Relaxed structures: MgYScPt2

In MgYScPt2, every Pt atom was replaced by Co, Ni, Pd or Au. Each began in the structure of MgYScPt2, and the atoms and the lattice relaxed within its symmetry.

MgYScPt2 (I-4m2), relaxed in HISS:
{"group": "I-4m2", "cell": {"a": 4.126, "c": 12.237}, "sites": [["Mg", "2d", 0, 0.5, 0.75], ["Pt", "4e", 0, 0, 0.3909], ["Sc", "2c", 0, 0.5, 0.25], ["Y", "2a", 0, 0, 0]]}

MgYScCo2 (I-4m2), relaxed in PBEsol:
{"group": "I-4m2", "cell": {"a": 4.036, "c": 10.998}, "sites": [["Co", "4e", 0, 0, 0.4021], ["Mg", "2d", 0, 0.5, 0.75], ["Sc", "2c", 0, 0.5, 0.25], ["Y", "2a", 0, 0, 0]]}

MgYScCo2 (I-4m2), relaxed in HISS:
{"group": "I-4m2", "cell": {"a": 4.071, "c": 10.943}, "sites": [["Co", "4e", 0, 0, 0.4019], ["Mg", "2d", 0, 0.5, 0.75], ["Sc", "2c", 0, 0.5, 0.25], ["Y", "2a", 0, 0, 0]]}

MgYScCo2 (I-4m2), relaxed in HSE06:
{"group": "I-4m2", "cell": {"a": 4.077, "c": 10.982}, "sites": [["Co", "4e", 0, 0, 0.4018], ["Mg", "2d", 0, 0.5, 0.75], ["Sc", "2c", 0, 0.5, 0.25], ["Y", "2a", 0, 0, 0]]}

MgYScNi2 (I-4m2), relaxed in PBEsol:
{"group": "I-4m2", "cell": {"a": 4.047, "c": 11.231}, "sites": [["Mg", "2d", 0, 0.5, 0.75], ["Ni", "4e", 0, 0, 0.3991], ["Sc", "2c", 0, 0.5, 0.25], ["Y", "2a", 0, 0, 0]]}

MgYScNi2 (I-4m2), relaxed in HISS:
{"group": "I-4m2", "cell": {"a": 4.096, "c": 11.311}, "sites": [["Mg", "2d", 0, 0.5, 0.75], ["Ni", "4e", 0, 0, 0.3973], ["Sc", "2c", 0, 0.5, 0.25], ["Y", "2a", 0, 0, 0]]}

MgYScNi2 (I-4m2), relaxed in HSE06:
{"group": "I-4m2", "cell": {"a": 4.087, "c": 11.366}, "sites": [["Mg", "2d", 0, 0.5, 0.75], ["Ni", "4e", 0, 0, 0.3975], ["Sc", "2c", 0, 0.5, 0.25], ["Y", "2a", 0, 0, 0]]}

MgYScPd2 (I-4m2), relaxed in PBEsol:
{"group": "I-4m2", "cell": {"a": 4.121, "c": 12.061}, "sites": [["Mg", "2d", 0, 0.5, 0.75], ["Pd", "4e", 0, 0, 0.3922], ["Sc", "2c", 0, 0.5, 0.25], ["Y", "2a", 0, 0, 0]]}

MgYScPd2 (I-4m2), relaxed in HISS:
{"group": "I-4m2", "cell": {"a": 4.173, "c": 12.213}, "sites": [["Mg", "2d", 0, 0.5, 0.75], ["Pd", "4e", 0, 0, 0.3908], ["Sc", "2c", 0, 0.5, 0.25], ["Y", "2a", 0, 0, 0]]}

MgYScPd2 (I-4m2), relaxed in HSE06:
{"group": "I-4m2", "cell": {"a": 4.165, "c": 12.21}, "sites": [["Mg", "2d", 0, 0.5, 0.75], ["Pd", "4e", 0, 0, 0.391], ["Sc", "2c", 0, 0.5, 0.25], ["Y", "2a", 0, 0, 0]]}

MgYScAu2 (I-4m2), relaxed in PBEsol:
{"group": "I-4m2", "cell": {"a": 4.154, "c": 12.588}, "sites": [["Au", "4e", 0, 0, 0.3925], ["Mg", "2d", 0, 0.5, 0.75], ["Sc", "2c", 0, 0.5, 0.25], ["Y", "2a", 0, 0, 0]]}

MgYScAu2 (I-4m2), relaxed in HISS:
{"group": "I-4m2", "cell": {"a": 4.159, "c": 12.938}, "sites": [["Au", "4e", 0, 0, 0.3932], ["Mg", "2d", 0, 0.5, 0.75], ["Sc", "2c", 0, 0.5, 0.25], ["Y", "2a", 0, 0, 0]]}

MgYScAu2 (I-4m2), relaxed in HSE06:
{"group": "I-4m2", "cell": {"a": 4.166, "c": 12.892}, "sites": [["Au", "4e", 0, 0, 0.3929], ["Mg", "2d", 0, 0.5, 0.75], ["Sc", "2c", 0, 0.5, 0.25], ["Y", "2a", 0, 0, 0]]}

MgYScNi2 (I-4m2), held on the lattice of MgYScPt2, relaxed in r2SCAN:
{"group": "I-4m2", "cell": {"a": 4.126, "c": 12.187}, "sites": [["Mg", "2d", 0, 0.5, 0.75], ["Ni", "4e", 0, 0, 0.4019], ["Sc", "2c", 0, 0.5, 0.25], ["Y", "2a", 0, 0, 0]]}

MgYScNi2 (I-4m2), held on the lattice of MgYScPt2, relaxed in PBEsol:
{"group": "I-4m2", "cell": {"a": 4.084, "c": 12.163}, "sites": [["Mg", "2d", 0, 0.5, 0.75], ["Ni", "4e", 0, 0, 0.4012], ["Sc", "2c", 0, 0.5, 0.25], ["Y", "2a", 0, 0, 0]]}

MgYScNi2 (I-4m2), held on the lattice of MgYScPt2, relaxed in HISS:
{"group": "I-4m2", "cell": {"a": 4.126, "c": 12.237}, "sites": [["Mg", "2d", 0, 0.5, 0.75], ["Ni", "4e", 0, 0, 0.3972], ["Sc", "2c", 0, 0.5, 0.25], ["Y", "2a", 0, 0, 0]]}

MgYScNi2 (I-4m2), held on the lattice of MgYScPt2, relaxed in HSE06:
{"group": "I-4m2", "cell": {"a": 4.124, "c": 12.247}, "sites": [["Mg", "2d", 0, 0.5, 0.75], ["Ni", "4e", 0, 0, 0.3977], ["Sc", "2c", 0, 0.5, 0.25], ["Y", "2a", 0, 0, 0]]}
